Relaxed structures: Ga3AlS6

In Ga3AlS6, a fraction x of the Ga atoms was replaced by In. Every composition used one cell of 10 atoms with 3 of these sites, and the atoms and the lattice relaxed.

InGa2AlS6 (R3), relaxed in r2SCAN (VASP):
{"group": "R3", "cell": {"a": 6.231, "c": 16.859}, "sites": [["Al", "3a", 0, 0, 0.3461], ["Ga", "3a", 0, 0, 0.6512], ["Ga", "3a", 0, 0, 0.8579], ["In", "3a", 0, 0, 0.1386], ["S", "9b", 0.0273, 0.6691, 0.9199], ["S", "9b", 0.0512, 0.3547, 0.4155]]}

In2GaAlS6 (R3), relaxed in r2SCAN (VASP):
{"group": "R3", "cell": {"a": 6.354, "c": 17.027}, "sites": [["Al", "3a", 0, 0, 0.6507], ["Ga", "3a", 0, 0, 0.145], ["In", "3a", 0, 0, 0.3558], ["In", "3a", 0, 0, 0.8609], ["S", "9b", 0.0134, 0.379, 0.9149], ["S", "9b", 0.0238, 0.6423, 0.4143]]}

In3AlS6 (R3), relaxed in r2SCAN (VASP):
{"group": "R3", "cell": {"a": 6.461, "c": 17.36}, "sites": [["Al", "3a", 0, 0, 0.6528], ["In", "3a", 0, 0, 0.1443], ["In", "3a", 0, 0, 0.3522], ["In", "3a", 0, 0, 0.8605], ["S", "9b", 0.004, 0.7126, 0.7462], ["S", "9b", 0.0074, 0.3687, 0.9173]]}
